Relaxed structures: ZrWV2C4

In ZrWV2C4, every Zr atom was replaced by Ti, Hf or Ta. Each began in the structure of ZrWV2C4, and the atoms and the lattice relaxed within its symmetry.

ZrWV2C4 (C2/m), relaxed in PBEsol (our DFT code):
{"group": "C2/m", "cell": {"a": 10.013, "b": 3.047, "c": 5.358, "beta": 100.16}, "sites": [["C", "4i", 0.1306, 0, 0.8864], ["C", "4i", 0.1368, 0.5, 0.3655], ["V", "4i", 0.2486, 0, 0.2355], ["W", "2b", 0, 0.5, 0], ["Zr", "2c", 0, 0, 0.5]]}

ZrWV2C4 (C2/m), relaxed in BEEF-vdW (VASP):
{"group": "C2/m", "cell": {"a": 10.103, "b": 3.075, "c": 5.42, "beta": 100.08}, "sites": [["C", "4i", 0.1301, 0, 0.8859], ["C", "4i", 0.1363, 0.5, 0.3648], ["V", "4i", 0.2479, 0, 0.2337], ["W", "2b", 0, 0.5, 0], ["Zr", "2c", 0, 0, 0.5]]}

ZrWV2C4 (C2/m), relaxed in r2SCAN+D3(BJ) (our DFT code):
{"group": "C2/m", "cell": {"a": 10.042, "b": 3.052, "c": 5.388, "beta": 100.04}, "sites": [["C", "4i", 0.1302, 0, 0.8865], ["C", "4i", 0.1363, 0.5, 0.3639], ["V", "4i", 0.2473, 0, 0.2329], ["W", "2b", 0, 0.5, 0], ["Zr", "2c", 0, 0, 0.5]]}

ZrWV2C4 (C2/m), relaxed in HSE03 (our DFT code):
{"group": "C2/m", "cell": {"a": 10.004, "b": 3.041, "c": 5.389, "beta": 99.97}, "sites": [["C", "4i", 0.1306, 0, 0.886], ["C", "4i", 0.1372, 0.5, 0.3634], ["V", "4i", 0.2469, 0, 0.2301], ["W", "2b", 0, 0.5, 0], ["Zr", "2c", 0, 0, 0.5]]}

ZrWV2C4 (C2/m), relaxed in HSE06 (our DFT code):
{"group": "C2/m", "cell": {"a": 9.996, "b": 3.038, "c": 5.389, "beta": 99.96}, "sites": [["C", "4i", 0.1306, 0, 0.8859], ["C", "4i", 0.1373, 0.5, 0.3633], ["V", "4i", 0.2468, 0, 0.2293], ["W", "2b", 0, 0.5, 0], ["Zr", "2c", 0, 0, 0.5]]}

TiWV2C4 (C2/m), relaxed in PBEsol (our DFT code):
{"group": "C2/m", "cell": {"a": 9.865, "b": 2.989, "c": 5.173, "beta": 100.28}, "sites": [["C", "4i", 0.1285, 0.5, 0.3772], ["C", "4i", 0.1299, 0, 0.8758], ["Ti", "2c", 0, 0, 0.5], ["V", "4i", 0.2488, 0.5, 0.7457], ["W", "2b", 0, 0.5, 0]]}

TiWV2C4 (C2/m), relaxed in BEEF-vdW (VASP):
{"group": "C2/m", "cell": {"a": 9.961, "b": 3.018, "c": 5.223, "beta": 100.29}, "sites": [["C", "4i", 0.1281, 0.5, 0.3768], ["C", "4i", 0.1295, 0, 0.8759], ["Ti", "2c", 0, 0, 0.5], ["V", "4i", 0.2487, 0.5, 0.7455], ["W", "2b", 0, 0.5, 0]]}

TiWV2C4 (C2/m), relaxed in r2SCAN+D3(BJ) (our DFT code):
{"group": "C2/m", "cell": {"a": 9.893, "b": 2.996, "c": 5.185, "beta": 100.3}, "sites": [["C", "4i", 0.1283, 0.5, 0.3767], ["C", "4i", 0.1295, 0, 0.876], ["Ti", "2c", 0, 0, 0.5], ["V", "4i", 0.2486, 0.5, 0.7457], ["W", "2b", 0, 0.5, 0]]}

TiWV2C4 (C2/m), relaxed in HSE06 (our DFT code):
{"group": "C2/m", "cell": {"a": 9.859, "b": 2.984, "c": 5.172, "beta": 100.34}, "sites": [["C", "4i", 0.1286, 0.5, 0.3776], ["C", "4i", 0.1304, 0, 0.8754], ["Ti", "2c", 0, 0, 0.5], ["V", "4i", 0.2486, 0.5, 0.7457], ["W", "2b", 0, 0.5, 0]]}

HfWV2C4 (C2/m), relaxed in PBEsol (our DFT code):
{"group": "C2/m", "cell": {"a": 9.995, "b": 3.042, "c": 5.321, "beta": 100.19}, "sites": [["C", "4i", 0.1306, 0, 0.8844], ["C", "4i", 0.1349, 0.5, 0.3684], ["Hf", "2c", 0, 0, 0.5], ["V", "4i", 0.2488, 0, 0.2389], ["W", "2b", 0, 0.5, 0]]}

HfWV2C4 (C2/m), relaxed in BEEF-vdW (VASP):
{"group": "C2/m", "cell": {"a": 10.083, "b": 3.07, "c": 5.381, "beta": 100.13}, "sites": [["C", "4i", 0.1301, 0, 0.884], ["C", "4i", 0.1344, 0.5, 0.3678], ["Hf", "2c", 0, 0, 0.5], ["V", "4i", 0.2483, 0, 0.2371], ["W", "2b", 0, 0.5, 0]]}

HfWV2C4 (C2/m), relaxed in r2SCAN+D3(BJ) (our DFT code):
{"group": "C2/m", "cell": {"a": 10.02, "b": 3.046, "c": 5.345, "beta": 100.09}, "sites": [["C", "4i", 0.1302, 0, 0.8842], ["C", "4i", 0.1343, 0.5, 0.3674], ["Hf", "2c", 0, 0, 0.5], ["V", "4i", 0.2478, 0, 0.2366], ["W", "2b", 0, 0.5, 0]]}

HfWV2C4 (C2/m), relaxed in HSE06 (our DFT code):
{"group": "C2/m", "cell": {"a": 9.978, "b": 3.034, "c": 5.359, "beta": 99.93}, "sites": [["C", "4i", 0.1306, 0, 0.8843], ["C", "4i", 0.1359, 0.5, 0.3658], ["Hf", "2c", 0, 0, 0.5], ["V", "4i", 0.2471, 0, 0.2314], ["W", "2b", 0, 0.5, 0]]}

TaWV2C4 (C2/m), relaxed in r2SCAN (our DFT code):
{"group": "C2/m", "cell": {"a": 9.996, "b": 3.034, "c": 5.295, "beta": 99.85}, "sites": [["C", "4i", 0.1294, 0, 0.8775], ["C", "4i", 0.1313, 0.5, 0.3742], ["Ta", "2c", 0, 0, 0.5], ["V", "4i", 0.2458, 0, 0.2369], ["W", "2b", 0, 0.5, 0]]}

TaWV2C4 (C2/m), relaxed in BEEF-vdW (VASP):
{"group": "C2/m", "cell": {"a": 10.028, "b": 3.048, "c": 5.312, "beta": 99.91}, "sites": [["C", "4i", 0.1294, 0, 0.8775], ["C", "4i", 0.1318, 0.5, 0.3747], ["Ta", "2c", 0, 0, 0.5], ["V", "4i", 0.2467, 0, 0.2379], ["W", "2b", 0, 0.5, 0]]}

TaWV2C4 (C2/m), relaxed in r2SCAN+D3(BJ) (our DFT code):
{"group": "C2/m", "cell": {"a": 9.962, "b": 3.024, "c": 5.273, "beta": 99.89}, "sites": [["C", "4i", 0.1296, 0, 0.8776], ["C", "4i", 0.1316, 0.5, 0.3745], ["Ta", "2c", 0, 0, 0.5], ["V", "4i", 0.2461, 0, 0.2378], ["W", "2b", 0, 0.5, 0]]}

TaWV2C4 (C2/m), relaxed in HSE03 (our DFT code):
{"group": "C2/m", "cell": {"a": 9.944, "b": 3.009, "c": 5.279, "beta": 99.77}, "sites": [["C", "4i", 0.1299, 0, 0.8771], ["C", "4i", 0.1329, 0.5, 0.3742], ["Ta", "2c", 0, 0, 0.5], ["V", "4i", 0.245, 0, 0.2336], ["W", "2b", 0, 0.5, 0]]}

TaWV2C4 (C2/m), relaxed in HSE06 (our DFT code):
{"group": "C2/m", "cell": {"a": 9.936, "b": 3.006, "c": 5.279, "beta": 99.72}, "sites": [["C", "4i", 0.1298, 0, 0.8768], ["C", "4i", 0.133, 0.5, 0.3741], ["Ta", "2c", 0, 0, 0.5], ["V", "4i", 0.245, 0, 0.2325], ["W", "2b", 0, 0.5, 0]]}

TaWV2C4 (C2/m), held on the lattice of ZrWV2C4, relaxed in r2SCAN (our DFT code):
{"group": "C2/m", "cell": {"a": 10.075, "b": 3.062, "c": 5.415, "beta": 99.98}, "sites": [["C", "4i", 0.1284, 0, 0.8767], ["C", "4i", 0.1303, 0.5, 0.3721], ["Ta", "2c", 0, 0, 0.5], ["V", "4i", 0.2439, 0, 0.2316], ["W", "2b", 0, 0.5, 0]]}

TaWV2C4 (C2/m), held on the lattice of ZrWV2C4, relaxed in PBEsol (our DFT code):
{"group": "C2/m", "cell": {"a": 10.013, "b": 3.047, "c": 5.357, "beta": 100.16}, "sites": [["C", "4i", 0.1291, 0, 0.8774], ["C", "4i", 0.1316, 0.5, 0.3737], ["Ta", "2c", 0, 0, 0.5], ["V", "4i", 0.2461, 0, 0.2356], ["W", "2b", 0, 0.5, 0]]}

TaWV2C4 (C2/m), held on the lattice of ZrWV2C4, relaxed in BEEF-vdW (VASP):
{"group": "C2/m", "cell": {"a": 10.103, "b": 3.075, "c": 5.419, "beta": 100.08}, "sites": [["C", "4i", 0.1285, 0, 0.8767], ["C", "4i", 0.131, 0.5, 0.3733], ["Ta", "2c", 0, 0, 0.5], ["V", "4i", 0.2452, 0, 0.2335], ["W", "2b", 0, 0.5, 0]]}

TaWV2C4 (C2/m), held on the lattice of ZrWV2C4, relaxed in r2SCAN+D3(BJ) (our DFT code):
{"group": "C2/m", "cell": {"a": 10.043, "b": 3.052, "c": 5.388, "beta": 100.04}, "sites": [["C", "4i", 0.1287, 0, 0.8769], ["C", "4i", 0.1306, 0.5, 0.3728], ["Ta", "2c", 0, 0, 0.5], ["V", "4i", 0.2445, 0, 0.2332], ["W", "2b", 0, 0.5, 0]]}

TaWV2C4 (C2/m), held on the lattice of ZrWV2C4, relaxed in HSE06 (our DFT code):
{"group": "C2/m", "cell": {"a": 9.996, "b": 3.038, "c": 5.388, "beta": 99.93}, "sites": [["C", "4i", 0.1289, 0, 0.8761], ["C", "4i", 0.132, 0.5, 0.372], ["Ta", "2c", 0, 0, 0.5], ["V", "4i", 0.2436, 0, 0.228], ["W", "2b", 0, 0.5, 0]]}
